Relaxed structures: W2B

In W2B, a fraction x of the B atoms was replaced by Al. Every composition used one cell of 12 atoms with 4 of these sites, and the atoms and the lattice relaxed.

W8AlB3 (P422), relaxed in PBEsol (our DFT code):
{"group": "P422", "cell": {"a": 5.694, "c": 4.755}, "sites": [["Al", "1a", 0, 0, 0], ["B", "1b", 0, 0, 0.5], ["B", "1c", 0.5, 0.5, 0], ["B", "1d", 0.5, 0.5, 0.5], ["W", "8p", 0.1766, 0.344, 0.2558]]}

W8AlB3 (P422), relaxed in HSE06 (our DFT code):
{"group": "P422", "cell": {"a": 5.699, "c": 4.765}, "sites": [["Al", "1a", 0, 0, 0], ["B", "1b", 0, 0, 0.5], ["B", "1c", 0.5, 0.5, 0], ["B", "1d", 0.5, 0.5, 0.5], ["W", "8p", 0.1761, 0.343, 0.2556]]}

W4AlB (I422), relaxed in r2SCAN (our DFT code):
{"group": "I422", "cell": {"a": 5.869, "c": 4.779}, "sites": [["Al", "2b", 0, 0, 0.5], ["B", "2a", 0, 0, 0], ["W", "8j", 0.1624, 0.3376, 0.75]]}

W4AlB (I422), relaxed in PBEsol (our DFT code):
{"group": "I422", "cell": {"a": 5.849, "c": 4.762}, "sites": [["Al", "2b", 0, 0, 0.5], ["B", "2a", 0, 0, 0], ["W", "8j", 0.1623, 0.3377, 0.75]]}

W4AlB (I422), relaxed in SCAN+rVV10 (VASP):
{"group": "I422", "cell": {"a": 5.835, "c": 4.748}, "sites": [["Al", "2b", 0, 0, 0.5], ["B", "2a", 0, 0, 0], ["W", "8j", 0.1626, 0.3374, 0.75]]}

W4AlB (I422), relaxed in HSE06 (our DFT code):
{"group": "I422", "cell": {"a": 5.851, "c": 4.775}, "sites": [["Al", "2b", 0, 0, 0.5], ["B", "2a", 0, 0, 0], ["W", "8j", 0.1625, 0.3375, 0.75]]}

W8Al3B (P422), relaxed in PBEsol (our DFT code):
{"group": "P422", "cell": {"a": 5.941, "c": 4.879}, "sites": [["Al", "1a", 0, 0, 0], ["Al", "1b", 0, 0, 0.5], ["Al", "1d", 0.5, 0.5, 0.5], ["B", "1c", 0.5, 0.5, 0], ["W", "8p", 0.168, 0.3511, 0.2371]]}

W8Al3B (P422), relaxed in HSE06 (our DFT code):
{"group": "P422", "cell": {"a": 5.947, "c": 4.884}, "sites": [["Al", "1a", 0, 0, 0], ["Al", "1b", 0, 0, 0.5], ["Al", "1d", 0.5, 0.5, 0.5], ["B", "1c", 0.5, 0.5, 0], ["W", "8p", 0.168, 0.3497, 0.2375]]}

W2Al (I4/mcm), relaxed in SCAN+rVV10 (VASP):
{"group": "I4/mcm", "cell": {"a": 6.022, "c": 4.948}, "sites": [["Al", "4a", 0, 0, 0.25], ["W", "8h", 0.1549, 0.3451, 0.5]]}
